Relaxed structures: SbInO3

Superlattices of SbInO3 and ScInO3 were built with (0001) interfaces. Each has n planes of Sb and then n of Sc, and n was varied. Indices refer to the conventional cell of the ordered crystal (R3c). Each stands free: its atoms and lattice relaxed, so the two kinds of layer share one in-plane lattice. The two pure crystals are given unstrained, in the same structure.

SbInO3 (R3c), relaxed in OFR2 (VASP):
{"group": "R3c", "cell": {"a": 5.913, "c": 15.052}, "sites": [["In", "6a", 0, 0, 0.2169], ["O", "18b", 0.1325, 0.3735, 0.271], ["Sb", "6a", 0, 0, 0.016]]}

SbInO3 (R3c), relaxed in vdW-DF-cx (SIESTA):
{"group": "R3c", "cell": {"a": 5.887, "c": 14.476}, "sites": [["In", "6a", 0, 0, 0.2212], ["O", "18b", 0.0928, 0.3774, 0.2737], ["Sb", "6a", 0, 0, 0.0038]]}

ScSbIn2O6 (R3), 1 + 1 superlattice, relaxed in PBEsol (GPAW):
{"group": "R3", "cell": {"a": 5.57, "c": 14.466}, "sites": [["In", "3a", 0, 0, 0.2832], ["In", "3a", 0, 0, 0.7811], ["O", "9b", 0.0226, 0.731, 0.8922], ["O", "9b", 0.0367, 0.362, 0.0573], ["Sb", "3a", 0, 0, 0.5007], ["Sc", "3a", 0, 0, 0.9946]]}

ScSbIn2O6 (R3), 1 + 1 superlattice, relaxed in OFR2 (VASP):
{"group": "R3", "cell": {"a": 5.586, "c": 14.443}, "sites": [["In", "3a", 0, 0, 0.2192], ["In", "3a", 0, 0, 0.7175], ["O", "9b", 0.0084, 0.3034, 0.6089], ["O", "9b", 0.0659, 0.6906, 0.7747], ["Sb", "3a", 0, 0, 0.4992], ["Sc", "3a", 0, 0, 0.0053]]}

ScSbIn2O6 (R3), 1 + 1 superlattice, relaxed in HSE06 (VASP):
{"group": "R3", "cell": {"a": 5.591, "c": 14.467}, "sites": [["In", "3a", 0, 0, 0.2815], ["In", "3a", 0, 0, 0.7821], ["O", "9b", 0.0284, 0.7358, 0.8923], ["O", "9b", 0.0397, 0.3676, 0.0588], ["Sb", "3a", 0, 0, 0.4977], ["Sc", "3a", 0, 0, 0.9931]]}

ScSbIn2O6 (R3), 1 + 1 superlattice, relaxed in vdW-DF-cx (SIESTA):
{"group": "R3", "cell": {"a": 5.636, "c": 14.548}, "sites": [["In", "3a", 0, 0, 0.2209], ["In", "3a", 0, 0, 0.7177], ["O", "9b", 0.0109, 0.3075, 0.6099], ["O", "9b", 0.0664, 0.6882, 0.7739], ["Sb", "3a", 0, 0, 0.4975], ["Sc", "3a", 0, 0, 0.0044]]}

ScSbIn2O6 (R3), 2 + 2 superlattice, relaxed in r2SCAN (VASP):
{"group": "R3", "cell": {"a": 5.625, "c": 28.699}, "sites": [["In", "3a", 0, 0, 0.1076], ["In", "3a", 0, 0, 0.3618], ["In", "3a", 0, 0, 0.6125], ["In", "3a", 0, 0, 0.8577], ["O", "9b", 0.0366, 0.6262, 0.4701], ["O", "9b", 0.042, 0.4182, 0.2224], ["O", "9b", 0.0429, 0.3631, 0.7178], ["O", "9b", 0.0499, 0.6778, 0.9704], ["Sb", "3a", 0, 0, 0.2516], ["Sb", "3a", 0, 0, 0.5027], ["Sc", "3a", 0, 0, 0.0027], ["Sc", "3a", 0, 0, 0.7532]]}

ScSbIn2O6 (R3), 2 + 2 superlattice, relaxed in PBEsol (GPAW):
{"group": "R3", "cell": {"a": 5.592, "c": 28.678}, "sites": [["In", "3a", 0, 0, 0.1073], ["In", "3a", 0, 0, 0.3615], ["In", "3a", 0, 0, 0.6125], ["In", "3a", 0, 0, 0.8577], ["O", "9b", 0.0355, 0.7404, 0.8032], ["O", "9b", 0.0373, 0.2916, 0.5557], ["O", "9b", 0.0432, 0.3622, 0.7183], ["O", "9b", 0.0466, 0.679, 0.9712], ["Sb", "3a", 0, 0, 0.2514], ["Sb", "3a", 0, 0, 0.5014], ["Sc", "3a", 0, 0, 0.0029], ["Sc", "3a", 0, 0, 0.7526]]}

ScSbIn2O6 (R3), 2 + 2 superlattice, relaxed in OFR2 (VASP):
{"group": "R3", "cell": {"a": 5.607, "c": 28.637}, "sites": [["In", "3a", 0, 0, 0.142], ["In", "3a", 0, 0, 0.3873], ["In", "3a", 0, 0, 0.6384], ["In", "3a", 0, 0, 0.8925], ["O", "9b", 0.013, 0.7151, 0.6958], ["O", "9b", 0.0149, 0.3047, 0.9486], ["O", "9b", 0.0748, 0.7034, 0.8633], ["O", "9b", 0.0809, 0.3757, 0.1109], ["Sb", "3a", 0, 0, 0.4985], ["Sb", "3a", 0, 0, 0.7491], ["Sc", "3a", 0, 0, 0.2473], ["Sc", "3a", 0, 0, 0.9974]]}

ScSbIn2O6 (R3), 2 + 2 superlattice, relaxed in HSE06 (VASP):
{"group": "R3", "cell": {"a": 5.61, "c": 28.826}, "sites": [["In", "3a", 0, 0, 0.1077], ["In", "3a", 0, 0, 0.3621], ["In", "3a", 0, 0, 0.6119], ["In", "3a", 0, 0, 0.8569], ["O", "9b", 0.037, 0.6254, 0.4695], ["O", "9b", 0.0407, 0.4193, 0.2222], ["O", "9b", 0.0426, 0.3646, 0.7176], ["O", "9b", 0.0486, 0.6754, 0.9706], ["Sb", "3a", 0, 0, 0.2531], ["Sb", "3a", 0, 0, 0.5037], ["Sc", "3a", 0, 0, 0.0035], ["Sc", "3a", 0, 0, 0.7534]]}

ScSbIn2O6 (R3), 2 + 2 superlattice, relaxed in vdW-DF-cx (SIESTA):
{"group": "R3", "cell": {"a": 5.65, "c": 28.844}, "sites": [["In", "3a", 0, 0, 0.1412], ["In", "3a", 0, 0, 0.3862], ["In", "3a", 0, 0, 0.6384], ["In", "3a", 0, 0, 0.8927], ["O", "9b", 0.0163, 0.7125, 0.6949], ["O", "9b", 0.0183, 0.3066, 0.9484], ["O", "9b", 0.0737, 0.6994, 0.8637], ["O", "9b", 0.0761, 0.3757, 0.1105], ["Sb", "3a", 0, 0, 0.5004], ["Sb", "3a", 0, 0, 0.7503], ["Sc", "3a", 0, 0, 0.2484], ["Sc", "3a", 0, 0, 0.9978]]}

ScInO3 (R3c), relaxed in r2SCAN (VASP):
{"group": "R3c", "cell": {"a": 5.425, "c": 14.499}, "sites": [["In", "6a", 0, 0, 0.2824], ["O", "18b", 0.0417, 0.3608, 0.0588], ["Sc", "6a", 0, 0, 0.4951]]}

ScInO3 (R3c), relaxed in OFR2 (VASP):
{"group": "R3c", "cell": {"a": 5.411, "c": 14.444}, "sites": [["In", "6a", 0, 0, 0.2182], ["O", "18b", 0.0162, 0.3063, 0.6077], ["Sc", "6a", 0, 0, 0.0048]]}

ScInO3 (R3c), relaxed in HSE06 (VASP):
{"group": "R3c", "cell": {"a": 5.411, "c": 14.481}, "sites": [["In", "6a", 0, 0, 0.2825], ["O", "18b", 0.0413, 0.361, 0.0589], ["Sc", "6a", 0, 0, 0.4949]]}

ScInO3 (R3c), relaxed in vdW-DF-cx (SIESTA):
{"group": "R3c", "cell": {"a": 5.454, "c": 14.42}, "sites": [["In", "6a", 0, 0, 0.2208], ["O", "18b", 0.0214, 0.3072, 0.6069], ["Sc", "6a", 0, 0, 0.0045]]}
